Triclinic In4TeSeS2 from first principles

In4TeSeS2 was modelled from In4TeSeS2 (Cm; itself made from InSe by substitution) by rearranging the S and Te atoms into a pattern of space group P1.

VASP relaxed the cell in HSE06+D3, with PBE PAW potentials (S, Se, In_d, Te_GW), a 450 eV cutoff, Gaussian smearing of 0.02 eV, 25% exact exchange screened at 0.2 1/Å, and energies, forces and stresses corrected to twice the k-points along each axis by r2SCAN's change. A copy was also relaxed with r2SCAN+D3(BJ) (VASP).

Computing times, on virtual CPUs of a shared Intel Xeon server
Method | k-points | One run
HSE06+D3 (VASP) | 2×2×2 | 16 min on 16 CPUs
r2SCAN+D3(BJ) (VASP) | 4×4×3 | 5.2 min on 16 CPUs
MS0 (VASP) | 4×4×3 | 9.4 min on 8 CPUs
PBEsol0 (VASP) | 2×2×2 | 7.6 min on 16 CPUs
One run is the wall time to compute the 16-atom cell from scratch, at fixed geometry with those k-points, plus any analysis of its bands, orbitals and charges, which differs between methods. Semilocal runs correct the energies, forces and stresses of HSE06+D3 (VASP) for a coarse k-mesh, and a single run's time leaves them out.

Spin-orbit coupling is left out of the properties listed below, though the crystal holds Te. The formation energy's elemental references include the S8 molecule. HSE06+D3 (VASP): In tests on layered crystals, this functional mostly had a layer's own lattice within 1%, but put the layers 2 to 3% too far apart. The HSE06+D3 k-mesh is coarse, which can put its gap about 0.05 eV off.

Property | HSE06+D3 | r2SCAN+D3(BJ)
Band gap (eV) | 1.47 | 1.05
Formation energy (eV/atom) | n/a | −0.634
Volume per atom (Å³) | 30.43 | 29.94

In HSE06+D3 the gap is direct in this ordered cell. Rev-vdW-DF2 in the program VASP disagrees on the band gap, giving 0.39 eV. The hybrid PBEsol0 in the program VASP disagrees on the band gap, giving 2.00 eV.

At 0 K, the machine-learned potential MACE-MPA-0+D3(BJ) finds no imaginary vibration at the zone centre.

The crystal is triclinic (P1). Its primitive cell in POSCAR format:
In4TeSeS2
1.0
-0.9006 4.0187 6.9096
1.0701 4.0034 -6.8767
-8.8545 -2.1793 0.0269
S Te Se In
4 2 2 8
Direct
0.1958 0.8881 0.1188
0.0815 0.669 0.5496
0.1968 0.3884 0.1203
0.6972 0.8881 0.1177
0.7086 0.4084 0.1658
0.5711 0.1484 0.5026
0.5774 0.662 0.5312
0.077 0.159 0.5269
0.942 0.8824 0.6737
0.4364 0.3845 0.6744
0.0056 0.0075 0.9947
0.4998 0.5098 0.9946
0.4334 0.8764 0.6758
0.947 0.3875 0.673
0.5007 0.9994 0.9952
0.0143 0.5102 0.9934